Relaxed structures: LiCuH2

Films of LiCuH2 with (110) faces were cut to different thicknesses. Each has the bulk's composition, and bare surfaces. Indices refer to the conventional cell of the ordered crystal (I-42d). On the tetragonal axes of the simpler crystal in which Li and Cu aren't told apart, (110) is of the type {100}. The in-plane lattice was held at the bulk's, and all atoms relaxed.

The (110) surface of LiCuH2 (I-42d), 4.5 Å film, relaxed in PBE (VASP):
12
Lattice="4.8358 -0.0093 0 -1.0569 4.719 0 0 0 16.2732" pbc="T T F"
H 1.273 2.944 6.368
Li -0.516 2.513 6.643
H 3.921 0.556 6.725
Cu 1.45 4.425 6.931
H 1.489 0.564 7.928
Cu 4.753 0.057 8.137
Li 1.971 2.289 8.137
H 3.551 3.134 8.345
Cu -0.227 2.335 9.342
H 4.086 0.761 9.549
Li 1.214 4.669 9.63
H 1.181 2.829 9.905

The (110) surface of LiCuH2 (I-42d), 6.0 Å film, relaxed in PBE (VASP):
16
Lattice="4.8358 -0.0093 0 -1.0569 4.719 0 0 0 17.7812" pbc="T T F"
H 1.28 2.935 6.385
H 3.986 0.572 6.698
Li -0.527 2.532 6.682
Cu 1.524 4.422 6.906
H 1.572 0.514 7.948
Cu -0.018 0.089 8.099
Li 1.859 2.266 8.133
H 3.55 3.154 8.322
H 4.079 0.795 9.459
Li 1.331 4.625 9.648
Cu -0.547 2.448 9.682
H 1.044 2.873 9.833
Cu 2.052 2.063 10.875
Li 0.002 0.172 11.099
H 3.457 2.932 11.083
H 1.809 0.575 11.396

The (110) surface of LiCuH2 (I-42d), 7.5 Å film, relaxed in PBE (VASP):
20
Lattice="4.8358 -0.0093 0 -1.0569 4.719 0 0 0 19.2892" pbc="T T F"
H 1.262 2.928 6.397
H 4.006 0.504 6.662
Li -0.534 2.477 6.674
Cu 1.508 4.42 6.915
H 1.571 0.528 7.952
Cu 4.822 0.048 8.079
Li 1.837 2.287 8.162
H 3.549 3.112 8.306
H 4.156 0.721 9.483
Li 2.402 0.008 9.645
Cu 4.274 2.377 9.645
H 1.029 2.86 9.806
H 3.4 2.926 10.983
Li 0.055 0.066 11.128
Cu 1.83 2.356 11.21
H 1.715 0.707 11.337
Cu 1.68 4.635 12.374
Li 4.192 2.33 12.615
H 1.209 3.054 12.627
H 4.14 0.479 12.892

The (110) surface of LiCuH2 (I-42d), 9.0 Å film, relaxed in PBE (VASP):
24
Lattice="4.8358 -0.0093 0 -1.0569 4.719 0 0 0 20.7972" pbc="T T F"
H 1.282 2.942 6.39
H 4.012 0.513 6.664
Li -0.503 2.474 6.667
Cu 1.51 4.436 6.912
H 1.574 0.544 7.947
Cu -0.007 0.059 8.08
Li 1.872 2.302 8.148
H 3.59 3.107 8.287
H 4.15 0.714 9.483
Cu 4.293 2.37 9.633
Li 2.377 0.021 9.659
H 1.053 2.874 9.787
H 3.471 2.87 11.01
Li 4.795 0.016 11.138
Cu 1.875 2.375 11.164
H 1.732 0.718 11.314
H 1.172 3.112 12.51
Li 4.29 2.297 12.649
Cu 2.411 0.055 12.718
H 3.992 0.54 12.85
Cu -0.907 4.441 13.885
H 1.595 0.518 14.133
Li 1.915 2.469 14.13
H 3.7 2.937 14.407
